Relaxed structures: Hf2Zr3N5

Films of Hf2Zr3N5 with (100) faces were cut to different thicknesses. Each has the bulk's composition, and bare surfaces. Indices refer to the conventional cell of the ordered crystal (C2/m). On the cubic axes of the simpler crystal in which Zr and Hf aren't told apart, (100) is of the type {211}. The in-plane lattice was held at the bulk's, and all atoms relaxed.

Hf2Zr3N5 (C2/m), relaxed in PBEsol:
{"group": "C2/m", "cell": {"a": 10.662, "b": 3.197, "c": 7.855, "beta": 119.58}, "sites": [["Hf", "4i", 0.1991, 0, 0.7983], ["N", "2c", 0, 0, 0.5], ["N", "4i", 0.1052, 0.5, 0.9016], ["N", "4i", 0.2029, 0, 0.2974], ["Zr", "2a", 0, 0, 0], ["Zr", "4i", 0.101, 0.5, 0.3991]]}

The (100) surface of Hf2Zr3N5 (C2/m), 4.6 Å film, relaxed in PBEsol:
10
Lattice="7.855 0 0 0 3.1968 0 0 0 16.7634" pbc="T T F"
N 3.953 1.598 6.687
Hf 0.016 1.598 6.808
Zr 5.087 0 7.168
N 1.186 0 7.576
Zr 2.632 1.598 8.382
N 6.559 1.598 8.382
N 4.077 0 9.187
Zr 0.176 0 9.596
Hf 5.248 1.598 9.955
N 1.31 1.598 10.077

The (100) surface of Hf2Zr3N5 (C2/m), 9.3 Å film, relaxed in PBEsol:
20
Lattice="7.855 0 0 0 3.1968 0 0 0 21.3993" pbc="T T F"
Hf 0.017 1.598 6.758
N 4.017 1.598 6.768
Zr 5.129 0 7.316
N 1.237 0 7.445
Zr 2.617 1.598 8.3
N 6.567 1.598 8.385
N 3.978 0 9.328
Zr 0.014 0 9.396
N 1.423 1.598 10.234
Hf 5.285 1.598 10.197
Hf 2.61 0 11.202
N 6.472 0 11.165
Zr 0.026 1.598 12.004
N 3.917 1.598 12.071
N 1.328 0 13.014
Zr 5.278 0 13.099
N 6.658 1.598 13.954
Zr 2.766 1.598 14.083
Hf 0.023 0 14.642
N 3.878 0 14.632

The (100) surface of Hf2Zr3N5 (C2/m), 13.9 Å film, relaxed in PBEsol:
30
Lattice="7.855 0 0 0 3.1968 0 0 0 26.0352" pbc="T T F"
Hf 0.008 1.598 6.753
N 4.007 1.598 6.765
Zr 5.114 0 7.324
N 1.23 0 7.451
Zr 2.601 1.598 8.296
N 6.574 1.598 8.379
N 3.976 0 9.322
Zr 0.009 0 9.408
Hf 5.289 1.598 10.192
N 1.403 1.598 10.251
Hf 2.626 0 11.18
N 6.495 0 11.176
N 3.944 1.598 12.028
Zr 0.021 1.598 12.07
N 1.336 0 13.018
Zr 5.263 0 13.018
Zr 2.651 1.598 13.966
N 6.583 1.598 14.007
Hf 0.046 0 14.856
N 4.031 0 14.859
N 1.269 1.598 15.784
Hf 5.238 1.598 15.843
Zr 2.662 0 16.627
N 6.55 0 16.713
Zr 0.07 1.598 17.74
N 3.952 1.598 17.656
N 1.441 0 18.584
Zr 5.412 0 18.711
Hf 2.663 1.598 19.282
N 6.52 1.598 19.27

The (100) surface of Hf2Zr3N5 (C2/m), 18.5 Å film, relaxed in PBEsol:
40
Lattice="7.855 0 0 0 3.1968 0 0 0 30.6711" pbc="T T F"
Hf 0.013 1.598 6.752
N 4.012 1.598 6.766
Zr 5.118 0 7.326
N 1.239 0 7.444
Zr 2.602 1.598 8.298
N 6.575 1.598 8.384
N 3.98 0 9.318
Zr 0.017 0 9.398
Hf 5.294 1.598 10.195
N 1.397 1.598 10.262
Hf 2.633 0 11.175
N 6.499 0 11.173
N 3.937 1.598 12.027
Zr 0.013 1.598 12.077
N 1.347 0 13.014
Zr 5.251 0 13.02
Zr 2.655 1.598 13.974
N 6.588 1.598 13.992
Hf 0.046 0 14.862
N 4.004 0 14.892
N 1.3 1.598 15.779
Hf 5.257 1.598 15.809
Zr 2.648 0 16.697
N 6.57 0 16.679
Zr 0.052 1.598 17.651
N 3.956 1.598 17.657
N 1.366 0 18.644
Zr 5.291 0 18.594
Hf 2.67 1.598 19.496
N 6.659 1.598 19.498
N 3.906 0 20.409
Hf 0.009 0 20.476
Zr 5.286 1.598 21.273
N 1.323 1.598 21.353
N 6.583 0 22.287
Zr 2.701 0 22.373
N 4.064 1.598 23.227
Zr 0.186 1.598 23.345
N 1.291 0 23.905
Hf 5.29 0 23.919
